Relaxed structures: HfSiO4

In HfSiO4, every Hf atom was replaced by Zr, Nb or Sn. Each began in the structure of HfSiO4, and the atoms and the lattice relaxed within its symmetry.

ZrSiO4 (P2), unstable to distortion according to a learned potential, relaxed in r2SCAN (VASP):
{"group": "P2", "cell": {"a": 5.741, "b": 6.204, "c": 9.52, "beta": 92.25}, "sites": [["O", "2e", 0.0847, 0.8202, 0.1691], ["O", "2e", 0.1041, 0.5001, 0.3531], ["O", "2e", 0.2459, 0.1817, 0.949], ["O", "2e", 0.2799, 0.1286, 0.5438], ["O", "2e", 0.4139, 0.8259, 0.3711], ["O", "2e", 0.4299, 0.5464, 0.1654], ["Si", "1d", 0.5, 0.9803, 0.5], ["Si", "2e", 0.2573, 0.6729, 0.2676], ["Zr", "1a", 0, 0.9873, 0], ["Zr", "1b", 0, 0.3061, 0.5], ["Zr", "1c", 0.5, 0.3746, 0]]}

NbSiO4 (P2), relaxed in r2SCAN (VASP):
{"group": "P2", "cell": {"a": 5.6, "b": 6.413, "c": 8.671, "beta": 90.88}, "sites": [["Nb", "1a", 0, 0.9574, 0], ["Nb", "1b", 0, 0.3361, 0.5], ["Nb", "1c", 0.5, 0.3436, 0], ["O", "2e", 0.1495, 0.7788, 0.1449], ["O", "2e", 0.1889, 0.5494, 0.401], ["O", "2e", 0.2444, 0.1618, 0.9725], ["O", "2e", 0.259, 0.1405, 0.5012], ["O", "2e", 0.4961, 0.8569, 0.3464], ["O", "2e", 0.4964, 0.5172, 0.8242], ["Si", "1d", 0.5, 0.0029, 0.5], ["Si", "2e", 0.331, 0.6754, 0.2729]]}

SnSiO4 (P2), unstable to distortion according to a learned potential, relaxed in r2SCAN (VASP):
{"group": "P2", "cell": {"a": 5.516, "b": 6.08, "c": 9.31, "beta": 91.82}, "sites": [["O", "2e", 0.052, 0.8072, 0.1664], ["O", "2e", 0.1032, 0.4766, 0.3413], ["O", "2e", 0.246, 0.184, 0.9307], ["O", "2e", 0.2836, 0.1354, 0.5635], ["O", "2e", 0.3868, 0.8325, 0.374], ["O", "2e", 0.4538, 0.5679, 0.1613], ["Si", "1d", 0.5, 0.986, 0.5], ["Si", "2e", 0.2489, 0.6695, 0.262], ["Sn", "1a", 0, 0.9908, 0], ["Sn", "1b", 0, 0.301, 0.5], ["Sn", "1c", 0.5, 0.376, 0]]}

SnSiO4 (P2), unstable to distortion according to a learned potential, relaxed in PBEsol (VASP):
{"group": "P2", "cell": {"a": 5.513, "b": 6.074, "c": 9.344, "beta": 91.68}, "sites": [["O", "2e", 0.0484, 0.807, 0.1664], ["O", "2e", 0.1017, 0.4735, 0.3391], ["O", "2e", 0.2462, 0.184, 0.9276], ["O", "2e", 0.2834, 0.1363, 0.5656], ["O", "2e", 0.3851, 0.8326, 0.3742], ["O", "2e", 0.4573, 0.5697, 0.1608], ["Si", "1d", 0.5, 0.9866, 0.5], ["Si", "2e", 0.2482, 0.6693, 0.2612], ["Sn", "1a", 0, 0.9916, 0], ["Sn", "1b", 0, 0.3014, 0.5], ["Sn", "1c", 0.5, 0.3756, 0]]}
